Relaxed structures: InGa3S4

One point defect at a time was put into InGa3S4: S vacancy (site 2 of 4); O interstitial. The perfect cell has 32 atoms. Its lattice was held, and the atoms relaxed.

A neutral S vacancy (site 2 of 4) in InGa3S4 (P3m1), 32-atom cell, relaxed in PBE+D3(BJ):
{"group": "P3m1", "cell": {"a": 7.315, "c": 15.578}, "sites": [["Ga", "1a", 0, 0, 0.4107], ["Ga", "1c", "2/3", "1/3", 0.076], ["Ga", "1c", "2/3", "1/3", 0.9188], ["Ga", "3d", 0.1553, 0.3106, 0.9193], ["Ga", "3d", 0.1646, 0.3292, 0.0788], ["Ga", "3d", 0.5004, 0.0008, 0.4124], ["In", "1a", 0, 0, 0.579], ["In", "3d", 0.5006, 0.0012, 0.5811], ["S", "1a", 0, 0, 0.1502], ["S", "1b", "1/3", "2/3", 0.3448], ["S", "1b", "1/3", "2/3", 0.6644], ["S", "3d", 0.0022, 0.5011, 0.8548], ["S", "3d", 0.3308, 0.1654, 0.6655], ["S", "3d", 0.3342, 0.1671, 0.3437], ["S", "3d", 0.5003, 0.0007, 0.1449]]}

A neutral O interstitial in InGa3S4 (P3m1), 32-atom cell, relaxed in PBE+D3(BJ):
33
Lattice="3.6575 -6.335 0 -7.315 0 0 0 0 -15.5778" pbc="T T T"
Ga -3.651 -4.331 -14.408
Ga 0 -4.336 -14.408
Ga -5.479 -1.065 -14.388
Ga -1.828 -1.016 -13.941
S 1.831 -3.226 -13.422
S -1.826 -3.235 -13.345
S -7.206 0 -13.16
S -0.105 -6.333 -13.148
S 1.828 -5.28 -10.366
S -3.662 -2.115 -10.371
S 0.003 -2.115 -10.371
S -1.83 -5.267 -10.328
In 1.827 -3.169 -9.051
In -1.83 -3.148 -9.043
In -3.654 -0.006 -9.049
In -0.006 -0.007 -9.049
Ga -1.83 -3.154 -6.436
Ga 1.827 -3.169 -6.43
Ga -3.656 -0.004 -6.435
Ga -0.004 -0.004 -6.435
S -1.83 -5.27 -5.408
S 1.828 -5.281 -5.376
S -3.661 -2.114 -5.37
S 0.001 -2.114 -5.37
S -7.207 -0.002 -2.536
S -3.761 -0.001 -2.548
S -1.826 -3.236 -2.352
S 1.831 -3.228 -2.276
Ga -1.828 -1.02 -1.75
Ga -3.653 -4.332 -1.28
Ga 0.002 -4.338 -1.28
Ga -5.479 -1.067 -1.301
O -1.859 -0.429 -0.059
